Relaxed structures: PdGa5

One point defect at a time was put into PdGa5: Ga vacancy (10-fold site); Pd-on-Ga antisite (9-fold site). The perfect cell has 48 atoms. Its lattice was held, and the atoms relaxed.

PdGa5 (I4/mcm), relaxed in r2SCAN:
{"group": "I4/mcm", "cell": {"a": 6.429, "c": 9.927}, "sites": [["Ga", "4c", 0, 0, 0], ["Ga", "16l", 0.1451, 0.3549, 0.3605], ["Pd", "4a", 0, 0, 0.25]]}

A neutral Ga vacancy (10-fold site) in PdGa5 (I4/mcm), 48-atom cell, relaxed in r2SCAN:
{"group": "I4/m", "cell": {"a": 9.092, "c": 19.853}, "sites": [["Ga", "2b", 0, 0, 0.5], ["Ga", "4c", 0, 0.5, 0], ["Ga", "4d", 0, 0.5, 0.25], ["Ga", "4e", 0, 0, 0.2522], ["Ga", "16i", 0.0952, 0.7654, 0.0667], ["Ga", "16i", 0.104, 0.2498, 0.1812], ["Ga", "16i", 0.1073, 0.7483, 0.4306], ["Ga", "16i", 0.1077, 0.252, 0.3233], ["Pd", "4e", 0, 0, 0.1278], ["Pd", "4e", 0, 0, 0.3762], ["Pd", "8g", 0, 0.5, 0.1247]]}

A neutral Ga vacancy (10-fold site) in PdGa5 (I4/mcm), 48-atom cell, relaxed in PBEsol:
{"group": "I4/m", "cell": {"a": 9.025, "c": 19.89}, "sites": [["Ga", "2b", 0, 0, 0.5], ["Ga", "4c", 0, 0.5, 0], ["Ga", "4d", 0, 0.5, 0.25], ["Ga", "4e", 0, 0, 0.2524], ["Ga", "16i", 0.0936, 0.7653, 0.0665], ["Ga", "16i", 0.1036, 0.25, 0.1816], ["Ga", "16i", 0.1068, 0.252, 0.323], ["Ga", "16i", 0.1078, 0.7484, 0.4309], ["Pd", "4e", 0, 0, 0.128], ["Pd", "4e", 0, 0, 0.3763], ["Pd", "8g", 0, 0.5, 0.1246]]}

A neutral Pd-on-Ga antisite (9-fold site) in PdGa5 (I4/mcm), 48-atom cell, relaxed in r2SCAN:
48
Lattice="-6.4289 -6.4289 0 -6.4289 6.4289 0 0 -6.4289 -9.9266" pbc="T T T"
Ga -3.415 -9.641 -9.881
Ga -6.426 -6.63 -9.881
Ga -3.276 -3.252 -9.914
Ga -6.467 -0.061 -9.914
Ga -7.296 -10.511 -8.628
Pd -5.442 -8.657 -8.634
Ga -7.341 -4.127 -8.601
Ga -8.696 -7.356 -8.537
Ga -2.303 -7.397 -8.533
Ga -10.57 -5.481 -8.537
Ga -4.183 -5.517 -8.533
Ga -5.481 -2.266 -8.503
Pd -6.468 -6.274 -7.403
Pd -9.489 -3.254 -7.403
Pd -3.185 -3.201 -7.438
Pd -6.416 0.029 -7.438
Ga -7.279 -8.659 -6.475
Ga -11.873 -4.064 -6.475
Ga -4.229 -7.444 -6.442
Ga -2.305 -5.52 -6.387
Ga -8.72 -5.506 -6.321
Ga -5.469 -4.103 -6.32
Ga -7.317 -2.255 -6.32
Ga -4.139 -0.924 -6.344
Ga -3.131 -3.2 -4.965
Ga -6.415 0.083 -4.965
Ga -6.435 -6.444 -4.945
Ga -9.658 -3.221 -4.945
Ga -8.735 -5.521 -3.56
Ga -5.477 -4.13 -3.554
Ga -7.345 -2.262 -3.554
Ga -0.908 -2.294 -3.597
Ga -4.177 -0.962 -3.552
Ga -10.574 -0.93 -3.602
Ga -8.716 0.928 -3.582
Ga -5.509 2.307 -3.597
Pd -6.429 -6.428 -2.469
Pd -9.642 -3.214 -2.469
Pd -3.183 -3.229 -2.466
Pd -6.443 0.032 -2.466
Ga -7.412 -4.198 -1.383
Ga -5.531 -2.317 -1.359
Ga -2.296 -0.962 -1.374
Ga -8.727 -0.927 -1.379
Ga -10.571 0.917 -1.379
Ga -4.177 0.919 -1.374
Ga -5.504 4.14 -1.372
Ga -7.378 2.265 -1.321

A neutral Pd-on-Ga antisite (9-fold site) in PdGa5 (I4/mcm), 48-atom cell, relaxed in PBEsol:
48
Lattice="-6.3815 -6.3815 0 -6.3815 6.3815 0 0 -6.3815 -9.945" pbc="T T T"
Ga -3.373 -9.563 -9.898
Ga -6.373 -6.563 -9.898
Ga -3.231 -3.221 -9.934
Ga -6.412 -0.04 -9.934
Ga -7.219 -10.41 -8.655
Pd -5.379 -8.57 -8.64
Ga -8.63 -7.308 -8.559
Ga -2.277 -7.343 -8.557
Ga -4.153 -5.467 -8.557
Ga -10.499 -5.439 -8.559
Ga -7.291 -4.1 -8.619
Ga -5.433 -2.242 -8.531
Pd -3.16 -3.18 -7.451
Pd -6.371 0.03 -7.451
Pd -6.424 -6.237 -7.417
Pd -9.428 -3.233 -7.417
Ga -7.23 -8.591 -6.473
Ga -4.204 -7.395 -6.453
Ga -11.782 -4.039 -6.473
Ga -2.286 -5.476 -6.394
Ga -8.654 -5.464 -6.328
Ga -5.423 -4.075 -6.333
Ga -7.266 -2.232 -6.333
Ga -4.115 -0.924 -6.347
Ga -6.378 -6.377 -4.954
Ga -9.567 -3.188 -4.954
Ga -3.107 -3.174 -4.973
Ga -6.365 0.084 -4.973
Ga -8.678 -5.487 -3.579
Ga -5.436 -4.105 -3.569
Ga -0.909 -2.273 -3.604
Ga -7.295 -2.245 -3.569
Ga -4.161 -0.97 -3.557
Ga -10.506 -0.933 -3.614
Ga -8.651 0.921 -3.596
Ga -5.463 2.282 -3.604
Pd -6.39 -6.391 -2.475
Pd -9.582 -3.199 -2.475
Pd -3.172 -3.212 -2.469
Pd -6.403 0.019 -2.469
Ga -7.366 -4.175 -1.402
Ga -2.278 -0.963 -1.371
Ga -8.662 -0.93 -1.377
Ga -10.502 0.91 -1.377
Ga -4.153 0.912 -1.371
Ga -5.464 4.108 -1.365
Ga -5.498 -2.308 -1.336
Ga -7.335 2.237 -1.325
